Hf3ZrSe8 (Immm)

This crystal was modelled from Hf3ZrO8 (Immm; itself made from HfO2 by substitution) by replacing O by Se.

How was it computed?
PBE: plane-wave DFT (VASP), gave the structure
MACE-MPA-0: machine-learned potential, relaxed for itself
r2SCAN: meta-GGA DFT (VASP), at the PBE geometry

Computing times, on virtual CPUs of a shared server
Method | k-points | One run
PBE (VASP) | 5×5×5 | 5.2 min on 2 CPUs
r2SCAN (VASP) | 5×5×5 | 7.6 min on 4 CPUs
MACE-MPA-0 | n/a | under 1 s on 1 CPU
One run is the wall time to compute the 12-atom cell from scratch, at fixed geometry with those k-points, plus any analysis of its bands, orbitals and charges, which differs between methods.

A machine-learned potential finds that this structure, once disturbed, distorts and gains at least 17 meV per atom.

Where are the atoms?
The crystal is orthorhombic (Immm). Its primitive cell in extended XYZ format, in Å:
12
Lattice="-3.8294 4.5532 4.5561 3.8294 -4.5532 4.5561 3.8294 4.5532 -4.5561" pbc="T T T"
Se 0 0 1.811
Se 1.901 -1.819 4.556
Se 1.901 1.819 4.556
Se 0 0 7.301
Se 3.829 0 1.799
Se 1.928 2.734 0
Se 1.928 6.372 0
Se 0 4.553 2.757
Zr 0 4.553 0
Hf 5.743 0 0
Hf 0 0 4.556
Hf 1.916 0 0

Hf has 6 Se at 2.63 to 2.74 Å; Zr has 6 Se at 2.65 to 2.76 Å.

What does the calculation predict?
Property | Method and value
Band gap (eV) | PBE gives 0.05, r2SCAN gives 0.32
Formation energy (eV/atom) | PBE gives −1.192, MACE-MPA-0 gives −1.179
Volume per atom (Å³) | PBE gives 26.48, MACE-MPA-0 gives 26.65

What is known of its stability?
At 0 K, MACE-MPA-0 finds a vibration that is very soft or unstable.